Tetragonal LaZn2Al2 from first principles

LaZn2Al2 was modelled from SrZn2Al2 (P4/mmm) by replacing Sr by La.

How was it computed?
The geometry is from r2SCAN (our DFT code, 500 eV cutoff) under symmetry constraints. Values from the hybrid HSE06 (our DFT code) follow a separate relaxation.

Computing times, on virtual CPUs of a shared AMD EPYC server
Method | k-points | One run
r2SCAN (our DFT code) | 9×9×7 | 26 s on 1 CPU
rSCAN (Quantum ESPRESSO) | 9×9×7 | not given
HSE06 (our DFT code) | 7×7×6 | 42 s on 2 CPUs
One run is the wall time to compute the 5-atom cell from scratch, at fixed geometry with those k-points, plus any analysis of its bands, orbitals and charges, which differs between methods.

The plasma energy is the unscreened one, from the bands' slopes on the Fermi surface, which was sampled on a fine grid of its own, and not on the k-mesh. It is not the plasmon's energy, which is shifted by transitions between bands. Among metals that have been measured, Drude fits to optical data mostly come within 10% of such values for simple and noble metals. They are up to about 40% lower for transition metals and their compounds, and lower still for strongly correlated ones. The mean over directions is a root mean square. The resistivity is only the part that phonons cause in a perfect, ordered crystal, by the Boltzmann equation with harmonic phonons and no thermal expansion. In tests, half of 74 compounds measured 1.1 to 2 times r2SCAN's value, or 1.2 to 2.1 times PBEsol's, in part from their defects. A quarter measured more, carbides often several times as much, and a few about a third less than was computed. The mean over directions is the inverse of the mean conductivity, and is near a polycrystal's value. HSE06 tends to make a metal's bands too wide and its moments too large, so a GGA is often nearer to measurement.

Where are the atoms?
data_LaZn2Al2
_symmetry_space_group_name_H-M 'P4/mmm'
_symmetry_Int_Tables_number 123
_cell_length_a 4.197
_cell_length_b 4.197
_cell_length_c 5.615
_cell_angle_alpha 90
_cell_angle_beta 90
_cell_angle_gamma 90
loop_
_atom_site_label
_atom_site_fract_x
_atom_site_fract_y
_atom_site_fract_z
Al1 0 0.5 0.5
Zn1 0.5 0.5 0.2201
La1 0 0 0

What is known of its stability?
At 0 K, r2SCAN finds no imaginary vibration in a supercell of 90 atoms.

What does the calculation predict?
Property | Method and value
Formation energy (eV/atom) | r2SCAN gives −0.469, HSE06 gives −0.462
Volume per atom (Å³) | r2SCAN gives 19.78, HSE06 gives 20.08
Resistivity from phonons at 300 K (mean over directions), in μΩ cm | r2SCAN gives 16.0
Drude plasma energy (mean over directions), in eV | r2SCAN gives 4.47

It has no band gap in r2SCAN. It has none in HSE06 either.